Relaxed structures: CdGeAs2

Films of CdGeAs2 with (110) faces were cut to different thicknesses. Each has the bulk's composition, and bare surfaces. Indices refer to the conventional cell of the ordered crystal (I-42d). The in-plane lattice was held at the bulk's, and all atoms relaxed.

The (110) surface of CdGeAs2 (I-42d), 4.3 Å film, relaxed in r2SCAN (VASP):
8
Lattice="7.0613 0.0174 0 -2.0068 6.7702 0 0 0 15.3712" pbc="T T F"
As 4.687 4.288 6.064
As 2.316 1.077 6.71
Ge 2.824 3.423 7.201
Cd 5.076 6.493 7.423
Cd 6.079 3.108 7.948
Ge 3.828 0.038 8.171
As 1.313 4.462 8.661
As 5.691 0.903 9.307

The (110) surface of CdGeAs2 (I-42d), 4.3 Å film, relaxed in PBE (GPAW):
8
Lattice="7.1618 -0.0076 0 -2.0595 6.8593 0 0 0 15.3712" pbc="T T F"
As 4.749 4.338 6.058
As 2.342 1.069 6.687
Ge 2.854 3.446 7.204
Cd 5.116 6.559 7.431
Cd 6.145 3.129 7.94
Ge 3.884 0.016 8.167
As 1.313 4.499 8.684
As 5.779 0.909 9.313

The (110) surface of CdGeAs2 (I-42d), 6.4 Å film, relaxed in r2SCAN (VASP):
12
Lattice="7.0613 0.0174 0 -2.0068 6.7702 0 0 0 17.5119" pbc="T T F"
As 4.84 4.189 6.226
As 2.622 0.997 6.607
Ge 2.815 3.397 7.049
Cd -1.809 6.669 6.999
As 1.245 4.405 8.551
Ge 3.414 0.095 8.756
Cd 5.71 3.662 8.756
As 5.726 0.956 8.961
Cd 2.681 3.233 10.513
Ge 5.134 6.511 10.463
As 2.323 0.596 10.905
As 4.955 4.344 11.286

The (110) surface of CdGeAs2 (I-42d), 6.4 Å film, relaxed in PBE (GPAW):
12
Lattice="7.1618 -0.0076 0 -2.0595 6.8593 0 0 0 17.5119" pbc="T T F"
As 4.881 4.197 6.21
As 2.639 0.984 6.577
Ge 2.811 3.416 7.049
Cd -1.849 6.715 6.983
As 1.236 4.442 8.598
Ge 3.457 0.088 8.756
Cd 5.762 3.698 8.756
As 5.812 0.962 8.914
Cd 2.749 3.266 10.529
Ge -1.975 6.613 10.463
As 2.364 0.615 10.935
As 5.031 4.398 11.302

The (110) surface of CdGeAs2 (I-42d), 8.6 Å film, relaxed in r2SCAN (VASP):
16
Lattice="7.0613 0.0174 0 -2.0068 6.7702 0 0 0 19.6525" pbc="T T F"
As 4.786 4.125 6.157
As 2.602 0.979 6.608
Cd -1.782 6.54 7.042
Ge 2.836 3.352 7.169
Cd 5.811 3.469 8.572
Ge 3.44 0.084 8.719
As 1.288 4.387 8.703
As 5.772 0.838 8.921
As 2.241 0.83 10.731
Ge 6.971 0.092 10.934
As 4.819 4.395 10.949
Cd 2.281 3.46 11.08
Ge -0.695 3.343 12.483
Cd 1.748 6.549 12.61
As 6.133 0.988 13.045
As 1.255 4.116 13.495

The (110) surface of CdGeAs2 (I-42d), 8.6 Å film, relaxed in PBE (GPAW):
16
Lattice="7.1618 -0.0076 0 -2.0595 6.8593 0 0 0 19.6525" pbc="T T F"
As 4.837 4.152 6.13
As 2.625 0.98 6.579
Cd -1.823 6.607 7.018
Ge 2.849 3.383 7.163
Cd 5.884 3.491 8.549
Ge 3.496 0.083 8.717
As 1.282 4.436 8.722
As 5.87 0.841 8.888
As 2.289 0.844 10.765
Ge 7.077 0.08 10.936
As 4.863 4.432 10.931
Cd 2.303 3.495 11.103
Ge -0.732 3.387 12.49
Cd 1.757 6.603 12.634
As 6.206 0.976 13.074
As 1.256 4.156 13.523
